Relaxed structures: Ti6Al3C2N

Biaxial strain was applied to Ti6Al3C2N in the (0001) plane. Positive strain is tensile. The atoms and the rest of the lattice relaxed, so that the only stress is the imposed one.

Ti6Al3C2N (P6322), -1.5% biaxial strain in the (0001) plane, relaxed in r2SCAN (VASP):
{"group": "P6_322", "cell": {"a": 5.186, "c": 13.726}, "sites": [["Al", "6g", 0, 0.333, 0], ["C", "2b", 0, 0, 0.25], ["C", "2d", "1/3", "2/3", 0.75], ["N", "2c", "1/3", "2/3", 0.25], ["Ti", "12i", 0.0024, 0.3357, 0.3348]]}

Ti6Al3C2N (P6322), -1.5% biaxial strain in the (0001) plane, relaxed in PBEsol (VASP):
{"group": "P6_322", "cell": {"a": 5.154, "c": 13.659}, "sites": [["Al", "6g", 0, 0.3328, 0], ["C", "2b", 0, 0, 0.25], ["C", "2d", "1/3", "2/3", 0.75], ["N", "2c", "1/3", "2/3", 0.25], ["Ti", "12i", 0.0027, 0.336, 0.3343]]}

Ti6Al3C2N (P6322), -0.75% biaxial strain in the (0001) plane, relaxed in r2SCAN (VASP):
{"group": "P6_322", "cell": {"a": 5.225, "c": 13.662}, "sites": [["Al", "6g", 0, 0.3329, 0], ["C", "2b", 0, 0, 0.25], ["C", "2d", "1/3", "2/3", 0.75], ["N", "2c", "1/3", "2/3", 0.25], ["Ti", "12i", 0.0024, 0.3357, 0.3346]]}

Ti6Al3C2N (P6322), -0.75% biaxial strain in the (0001) plane, relaxed in PBEsol (VASP):
{"group": "P6_322", "cell": {"a": 5.194, "c": 13.593}, "sites": [["Al", "6g", 0, 0.3327, 0], ["C", "2b", 0, 0, 0.25], ["C", "2d", "1/3", "2/3", 0.75], ["N", "2c", "1/3", "2/3", 0.25], ["Ti", "12i", 0.0027, 0.336, 0.334]]}

Ti6Al3C2N (P6322), +0.75% biaxial strain in the (0001) plane, relaxed in r2SCAN (VASP):
{"group": "P6_322", "cell": {"a": 5.304, "c": 13.555}, "sites": [["Al", "6g", 0, 0.3329, 0], ["C", "2b", 0, 0, 0.25], ["C", "2d", "1/3", "2/3", 0.75], ["N", "2c", "1/3", "2/3", 0.25], ["Ti", "12i", 0.0023, 0.3356, 0.3341]]}

Ti6Al3C2N (P6322), +0.75% biaxial strain in the (0001) plane, relaxed in PBEsol (VASP):
{"group": "P6_322", "cell": {"a": 5.272, "c": 13.482}, "sites": [["Al", "6g", 0, 0.3326, 0], ["C", "2b", 0, 0, 0.25], ["C", "2d", "1/3", "2/3", 0.75], ["N", "2c", "1/3", "2/3", 0.25], ["Ti", "12i", 0.0026, 0.3359, 0.3335]]}

Ti6Al3C2N (P6322), +1.5% biaxial strain in the (0001) plane, relaxed in r2SCAN (VASP):
{"group": "P6_322", "cell": {"a": 5.343, "c": 13.509}, "sites": [["Al", "6g", 0, 0.3328, 0], ["C", "2b", 0, 0, 0.25], ["C", "2d", "1/3", "2/3", 0.75], ["N", "2c", "1/3", "2/3", 0.25], ["Ti", "12i", 0.0023, 0.3356, 0.3339]]}

Ti6Al3C2N (P6322), +1.5% biaxial strain in the (0001) plane, relaxed in PBEsol (VASP):
{"group": "P6_322", "cell": {"a": 5.311, "c": 13.434}, "sites": [["Al", "6g", 0, 0.3326, 0], ["C", "2b", 0, 0, 0.25], ["C", "2d", "1/3", "2/3", 0.75], ["N", "2c", "1/3", "2/3", 0.25], ["Ti", "12i", 0.0026, 0.3359, 0.3333]]}

Ti6Al3C2N (P6322), +1.5% biaxial strain in the (0001) plane, other dimensions held, relaxed in r2SCAN (VASP):
{"group": "P6_322", "cell": {"a": 5.343, "c": 13.605}, "sites": [["Al", "6g", 0, 0.3329, 0], ["C", "2b", 0, 0, 0.25], ["C", "2d", "1/3", "2/3", 0.75], ["N", "2c", "1/3", "2/3", 0.25], ["Ti", "12i", 0.0023, 0.3356, 0.3336]]}

Ti6Al3C2N (P6322), +1.5% biaxial strain in the (0001) plane, other dimensions held, relaxed in PBEsol (VASP):
{"group": "P6_322", "cell": {"a": 5.311, "c": 13.534}, "sites": [["Al", "6g", 0, 0.3326, 0], ["C", "2b", 0, 0, 0.25], ["C", "2d", "1/3", "2/3", 0.75], ["N", "2c", "1/3", "2/3", 0.25], ["Ti", "12i", 0.0025, 0.3359, 0.333]]}
